Relaxed structures: Ba3W2O9

In Ba3W2O9, one W atom in 4 was replaced by Rh, Ce or Gd. All runs used one cell of 28 atoms, in which the atoms and the lattice relaxed.

Ba3W2O9 (R-3c), relaxed in r2SCANh:
{"group": "R-3c", "cell": {"a": 10.142, "c": 13.971}, "sites": [["Ba", "18e", 0, 0.3291, 0.25], ["O", "18e", 0, 0.1447, 0.75], ["O", "36f", 0.0013, 0.1615, 0.4101], ["W", "12c", 0, 0, 0.145]]}

Rh substituting for W in Ba3W2O9 (R-3c), 1 in 4, spin-polarized, relaxed in PBEsol:
{"group": "R3", "cell": {"a": 10.03, "c": 13.845}, "sites": [["Ba", "9b", 0.0021, 0.3292, 0.2474], ["Ba", "9b", 0.0084, 0.6729, 0.7518], ["O", "9b", 0.0007, 0.1635, 0.0861], ["O", "9b", 0.0013, 0.8369, 0.9133], ["O", "9b", 0.0014, 0.1478, 0.752], ["O", "9b", 0.0025, 0.1646, 0.4097], ["O", "9b", 0.1488, 0.1475, 0.2476], ["O", "9b", 0.1644, 0.1618, 0.5898], ["Rh", "3a", 0, 0, 0.1483], ["W", "3a", 0, 0, 0.354], ["W", "3a", 0, 0, 0.6465], ["W", "3a", 0, 0, 0.8578]]}

Rh substituting for W in Ba3W2O9 (R-3c), 1 in 4, spin-polarized, relaxed in r2SCAN:
{"group": "R3", "cell": {"a": 10.124, "c": 13.973}, "sites": [["Ba", "9b", 0.002, 0.3301, 0.2476], ["Ba", "9b", 0.0076, 0.672, 0.7516], ["O", "9b", 0.0005, 0.1619, 0.0874], ["O", "9b", 0.0011, 0.1462, 0.7518], ["O", "9b", 0.0011, 0.8387, 0.9121], ["O", "9b", 0.0018, 0.1623, 0.4089], ["O", "9b", 0.1473, 0.1463, 0.248], ["O", "9b", 0.1622, 0.1603, 0.5907], ["Rh", "3a", 0, 0, 0.1486], ["W", "3a", 0, 0, 0.3537], ["W", "3a", 0, 0, 0.6467], ["W", "3a", 0, 0, 0.8572]]}

Rh substituting for W in Ba3W2O9 (R-3c), 1 in 4, spin-polarized, relaxed in r2SCANh:
{"group": "R3", "cell": {"a": 10.107, "c": 13.948}, "sites": [["Ba", "9b", 0.0021, 0.3301, 0.2475], ["Ba", "9b", 0.0073, 0.6719, 0.7516], ["O", "9b", 0.0005, 0.1611, 0.0879], ["O", "9b", 0.001, 0.839, 0.912], ["O", "9b", 0.001, 0.1458, 0.7518], ["O", "9b", 0.0015, 0.1619, 0.4086], ["O", "9b", 0.1468, 0.1459, 0.2478], ["O", "9b", 0.1618, 0.1601, 0.5909], ["Rh", "3a", 0, 0, 0.1485], ["W", "3a", 0, 0, 0.3535], ["W", "3a", 0, 0, 0.6468], ["W", "3a", 0, 0, 0.8572]]}

Rh substituting for W in Ba3W2O9 (R-3c), 1 in 4, spin-polarized, relaxed in HSE06:
{"group": "R3", "cell": {"a": 10.12, "c": 14.073}, "sites": [["Ba", "9b", 0.0026, 0.3287, 0.247], ["Ba", "9b", 0.0082, 0.6738, 0.7517], ["O", "9b", 0.0008, 0.1603, 0.0895], ["O", "9b", 0.0009, 0.8393, 0.9109], ["O", "9b", 0.0016, 0.1615, 0.4068], ["O", "9b", 0.0017, 0.1456, 0.7521], ["O", "9b", 0.1462, 0.1451, 0.2473], ["O", "9b", 0.1617, 0.1593, 0.5926], ["Rh", "3a", 0, 0, 0.1493], ["W", "3a", 0, 0, 0.3522], ["W", "3a", 0, 0, 0.6481], ["W", "3a", 0, 0, 0.8566]]}

Ce substituting for W in Ba3W2O9 (R-3c), 1 in 4, spin-polarized, relaxed in PBEsol:
{"group": "R3", "cell": {"a": 10.243, "c": 13.714}, "sites": [["Ba", "9b", 0.0017, 0.3281, 0.2509], ["Ba", "9b", 0.0122, 0.6788, 0.4233], ["Ce", "3a", 0, 0, 0.117], ["O", "9b", 0.0142, 0.8467, 0.5911], ["O", "9b", 0.0194, 0.8622, 0.2456], ["O", "9b", 0.0207, 0.8526, 0.9194], ["O", "9b", 0.1523, 0.0203, 0.7541], ["O", "9b", 0.1568, 0.4556, 0.7517], ["O", "9b", 0.1645, 0.012, 0.4075], ["W", "3a", 0, 0, 0.3462], ["W", "3a", 0, 0, 0.646], ["W", "3a", 0, 0, 0.8599]]}

Ce substituting for W in Ba3W2O9 (R-3c), 1 in 4, spin-polarized, relaxed in r2SCAN:
{"group": "R3", "cell": {"a": 10.324, "c": 13.859}, "sites": [["Ba", "9b", 0.0018, 0.3292, 0.2509], ["Ba", "9b", 0.0121, 0.6785, 0.4228], ["Ce", "3a", 0, 0, 0.1185], ["O", "9b", 0.0111, 0.8467, 0.592], ["O", "9b", 0.0152, 0.8606, 0.2464], ["O", "9b", 0.0162, 0.8516, 0.9179], ["O", "9b", 0.1498, 0.0171, 0.7539], ["O", "9b", 0.1544, 0.46, 0.7521], ["O", "9b", 0.1611, 0.0079, 0.4069], ["W", "3a", 0, 0, 0.3468], ["W", "3a", 0, 0, 0.6466], ["W", "3a", 0, 0, 0.8591]]}

Ce substituting for W in Ba3W2O9 (R-3c), 1 in 4, spin-polarized, relaxed in r2SCANh:
{"group": "R3", "cell": {"a": 10.303, "c": 13.839}, "sites": [["Ba", "9b", 0.0018, 0.3294, 0.251], ["Ba", "9b", 0.0126, 0.6788, 0.4229], ["Ce", "3a", 0, 0, 0.1197], ["O", "9b", 0.0106, 0.8467, 0.5922], ["O", "9b", 0.0145, 0.8606, 0.246], ["O", "9b", 0.0151, 0.8512, 0.9176], ["O", "9b", 0.1493, 0.0161, 0.754], ["O", "9b", 0.1542, 0.462, 0.7525], ["O", "9b", 0.1607, 0.0075, 0.4064], ["W", "3a", 0, 0, 0.3468], ["W", "3a", 0, 0, 0.6469], ["W", "3a", 0, 0, 0.8589]]}

Ce substituting for W in Ba3W2O9 (R-3c), 1 in 4, spin-polarized, relaxed in HSE06:
{"group": "R3", "cell": {"a": 10.345, "c": 13.956}, "sites": [["Ba", "9b", 0.0001, 0.3274, 0.2523], ["Ba", "9b", 0.0153, 0.6808, 0.4243], ["Ce", "3a", 0, 0, 0.1224], ["O", "9b", 0.017, 0.8511, 0.5931], ["O", "9b", 0.0212, 0.8553, 0.9153], ["O", "9b", 0.0219, 0.866, 0.2455], ["O", "9b", 0.1509, 0.0217, 0.7535], ["O", "9b", 0.1613, 0.4601, 0.7539], ["O", "9b", 0.1635, 0.0151, 0.4044], ["W", "3a", 0, 0, 0.3457], ["W", "3a", 0, 0, 0.6473], ["W", "3a", 0, 0, 0.8576]]}

Gd substituting for W in Ba3W2O9 (R-3c), 1 in 4, spin-polarized, relaxed in PBEsol:
{"group": "R3", "cell": {"a": 10.457, "c": 13.255}, "sites": [["Ba", "9b", 0.0004, 0.3329, 0.5859], ["Ba", "9b", 0.0056, 0.6589, 0.0896], ["Gd", "3a", 0, 0, 0.0973], ["O", "9b", 0.0018, 0.1565, 0.3986], ["O", "9b", 0.0048, 0.8536, 0.2334], ["O", "9b", 0.0191, 0.8526, 0.5899], ["O", "9b", 0.0328, 0.8669, 0.9335], ["O", "9b", 0.1555, 0.0381, 0.7588], ["O", "9b", 0.1601, 0.4315, 0.7631], ["W", "3a", 0, 0, 0.335], ["W", "3a", 0, 0, 0.6468], ["W", "3a", 0, 0, 0.8631]]}

Gd substituting for W in Ba3W2O9 (R-3c), 1 in 4, spin-polarized, relaxed in r2SCAN:
{"group": "R3", "cell": {"a": 10.559, "c": 13.381}, "sites": [["Ba", "9b", 0.0031, 0.3353, 0.2524], ["Ba", "9b", 0.0075, 0.6817, 0.4232], ["Gd", "3a", 0, 0, 0.0974], ["O", "9b", 0.0007, 0.1539, 0.397], ["O", "9b", 0.0025, 0.8531, 0.2322], ["O", "9b", 0.0183, 0.8542, 0.5916], ["O", "9b", 0.0337, 0.8695, 0.9335], ["O", "9b", 0.154, 0.0384, 0.7599], ["O", "9b", 0.1594, 0.4305, 0.7627], ["W", "3a", 0, 0, 0.3335], ["W", "3a", 0, 0, 0.6483], ["W", "3a", 0, 0, 0.8637]]}

Gd substituting for W in Ba3W2O9 (R-3c), 1 in 4, spin-polarized, relaxed in r2SCANh:
{"group": "R3", "cell": {"a": 10.541, "c": 13.367}, "sites": [["Ba", "9b", 0.0051, 0.3346, 0.2518], ["Ba", "9b", 0.0076, 0.6843, 0.4228], ["Gd", "3a", 0, 0, 0.0976], ["O", "9b", 0.0037, 0.8539, 0.2314], ["O", "9b", 0.0193, 0.8552, 0.5927], ["O", "9b", 0.0366, 0.8719, 0.9345], ["O", "9b", 0.1541, 0.0398, 0.7609], ["O", "9b", 0.1543, 0.0023, 0.3964], ["O", "9b", 0.1595, 0.4285, 0.7614], ["W", "3a", 0, 0, 0.3321], ["W", "3a", 0, 0, 0.6495], ["W", "3a", 0, 0, 0.8648]]}

Gd substituting for W in Ba3W2O9 (R-3c), 1 in 4, spin-polarized, relaxed in HSE06:
{"group": "R3", "cell": {"a": 10.579, "c": 13.457}, "sites": [["Ba", "9b", 0.0016, 0.3391, 0.9177], ["Ba", "9b", 0.0084, 0.6861, 0.4237], ["Gd", "3a", 0, 0, 0.0973], ["O", "9b", 0.0069, 0.8562, 0.2296], ["O", "9b", 0.0238, 0.8589, 0.5945], ["O", "9b", 0.0416, 0.8764, 0.935], ["O", "9b", 0.1546, 0.0442, 0.7623], ["O", "9b", 0.1548, 0.005, 0.3935], ["O", "9b", 0.1633, 0.4269, 0.7624], ["W", "3a", 0, 0, 0.3296], ["W", "3a", 0, 0, 0.6514], ["W", "3a", 0, 0, 0.8656]]}
